CrFe2Pd8 (C2/m)

The starting structure is a calculated one from the Alexandria database (agm003532991).

We optimised the atoms and lattice with plane-wave r2SCAN in our DFT code, keeping the symmetry. We then ran the hybrid HSE06 (our DFT code) on the result. For comparison we relaxed it with PBEsol (our DFT code).

Computing times, on virtual CPUs of a shared AMD EPYC server
Method | k-points | One run
r2SCAN (our DFT code) | 9×9×6 | 2.3 min on 6 CPUs
r2SCAN (VASP) | 9×9×6 | not given
PBEsol (our DFT code) | 9×9×6 | 2.9 min on 2 CPUs
rMS-RPBEl (VASP) | 9×9×6 | not given
r2SCAN+rVV10 (our DFT code) | 9×9×6 | 2.2 min on 12 CPUs
HSE06 (our DFT code) | 9×9×6 | 3.2 min on 16 CPUs
HISS (our DFT code) | 9×9×6 | 4.1 min on 16 CPUs
One run is the wall time to compute the 11-atom cell from scratch, at fixed geometry with those k-points, plus any analysis of its bands, orbitals and charges, which differs between methods.

r2SCAN tends to overstate a metal's moments. HSE06 tends to make a metal's bands too wide and its moments too large, so a GGA is often nearer to measurement. Bulk CrFe2Pd8 was computed with parallel spins. At its relaxed geometry under PBEsol, the lower of two antiparallel starts ends about 30 meV per magnetic atom lower, so the moment, gap and stability given are not the ground state's. The k-mesh alone can make changes of about 3% in the density of states, so its trend here is hardly resolved.

The crystal is monoclinic (C2/m). Its primitive cell in POSCAR format:
CrFe2Pd8
1.0
6.8975 -1.9668 -0.0265
6.8975 1.9668 -0.0265
-1.7214 0 5.9078
Cr Fe Pd
1 2 8
Direct
0 0 0
0.2766 0.2766 0.3492
0.7234 0.7234 0.6508
0.1001 0.1001 0.4629
0.8999 0.8999 0.5371
0.1803 0.1803 0.9206
0.8197 0.8197 0.0794
0.3541 0.3541 0.7971
0.6459 0.6459 0.2029
0.4561 0.4561 0.2692
0.5439 0.5439 0.7308

Property | r2SCAN | HSE06 | PBEsol
Formation energy (eV/atom) | −0.134 | n/a | −0.037
Spin moment per atom (μB) | 1.12 | 1.16 | 0.99
Volume per atom (Å³) | 14.56 | n/a | 14.02
Bulk modulus (GPa) | n/a | n/a | 185

It has no band gap in r2SCAN. It has none in HSE06 or HISS either. The machine-learned potential PET-OMat-S disagrees on the bulk modulus, giving 130 GPa. Local-orbital PBEsol in the program CP2K has no result, as it didn't converge within the allowed steps.

At 0 K, PBEsol finds no imaginary vibration at the zone centre.